Relaxed structures from a DFT study of GaN (P63mc) with Cd on 6.25% of the Ga sites (2.7×10²¹ cm⁻³); periodic array of neutral dopants, at the undoped r2SCAN lattice

They can include metastable forms, forms that only their symmetry keeps from distorting, and reference structures, such as a clean host or a free molecule. Many lattices were held, and may come from another functional.

A doped cell (CdGa15N16, net moment 1 μB), relaxed in r2SCAN on the undoped crystal's lattice:
{"group": "P3m1", "cell": {"a": 6.368, "c": 10.369}, "sites": [["Cd", "1b", "1/3", "2/3", 0.4934], ["Ga", "1a", 0, 0, 0.2509], ["Ga", "1a", 0, 0, 0.7502], ["Ga", "1b", "1/3", "2/3", 0.0018], ["Ga", "3d", 0.3315, 0.1658, 0.0002], ["Ga", "3d", 0.3329, 0.1665, 0.4995], ["Ga", "3d", 0.5012, 0.0025, 0.2457], ["Ga", "3d", 0.5015, 0.003, 0.7547], ["N", "1a", 0, 0, 0.0637], ["N", "1a", 0, 0, 0.5612], ["N", "1b", "1/3", "2/3", 0.2886], ["N", "1b", "1/3", "2/3", 0.812], ["N", "3d", 0.3302, 0.1651, 0.8139], ["N", "3d", 0.3343, 0.1671, 0.3117], ["N", "3d", 0.5014, 0.0028, 0.0584], ["N", "3d", 0.5139, 0.0277, 0.5703]]}
